Computed properties of Sr4Ni4SbAs3N2 (P1)

Sr4Ni4SbAs3N2 was built from Sr2Ni2As2N (C2/m) by replacing 25% of the As by Sb in an ordered pattern.

Method
Our DFT code relaxed the cell in r2SCAN, with our DFT code's soft PAW datasets, plane waves to 500 eV, Gaussian smearing of 0.1 eV. That geometry also served for the hybrid HSE06 (our DFT code). A copy was also relaxed with PBEsol (our DFT code).

Computing times, on virtual CPUs of a shared AMD EPYC server
Method | k-points | One run
r2SCAN (our DFT code) | 6×6×5 | 3.8 min on 2 CPUs
r2SCAN (VASP) | 6×6×5 | not given
PBEsol (our DFT code) | 6×6×5 | 2.4 min on 2 CPUs
r2SCAN+rVV10 (our DFT code) | 6×6×5 | 2.6 min on 2 CPUs
HSE06 (our DFT code) | 6×6×5 | 2.5 min on 12 CPUs
One run is the wall time to compute the 14-atom cell from scratch, at fixed geometry with those k-points, plus any analysis of its bands, orbitals and charges, which differs between methods.

The properties listed below are for a state with no moment on Ni. HSE06 tends to make a metal's bands too wide and its moments too large, so a GGA is often nearer to measurement. The density of states is a broadened average over interpolated bands, and can be 20% or more from the value at the Fermi level itself.

Structure
The crystal is triclinic (P1). Its primitive cell in POSCAR format:
Sr4Ni4SbAs3N2
1.0
-3.4758 2.0082 -4.7766
3.6632 -2.0047 -4.7954
-0.004 -8.0329 0.003
N Ni Sb As Sr
2 4 1 3 4
Direct
0.9984 0.0015 0.9981
0.0037 0.0025 0.5013
0.2591 0.0951 0.0403
0.2765 0.0782 0.5505
0.728 0.9255 0.9391
0.7314 0.9288 0.4616
0.6245 0.7473 0.2191
0.6248 0.7541 0.7169
0.3751 0.2399 0.784
0.3753 0.2384 0.2843
0.183 0.7054 0.8667
0.1909 0.7067 0.3743
0.8136 0.2851 0.1295
0.8155 0.2915 0.6343

Properties
Method | Formation energy (eV/atom) | Volume per atom (Å³) | Density of states within 0.4 eV of E_F (states/eV per atom)
r2SCAN | −0.737 | 19.61 | 0.58
HSE06 | n/a | n/a | 0.42
PBEsol | −0.684 | 18.95 | 0.60

It has no band gap in r2SCAN. It has none in HSE06 either.

Stability
At 0 K, the machine-learned potential MACE-MPA-0 finds no imaginary vibration in a supercell of 56 atoms. Its r2SCAN energy of mixing from Sr2Ni2As2N and Sr2Ni2Sb2N in the C2/m structure is +12 meV/atom.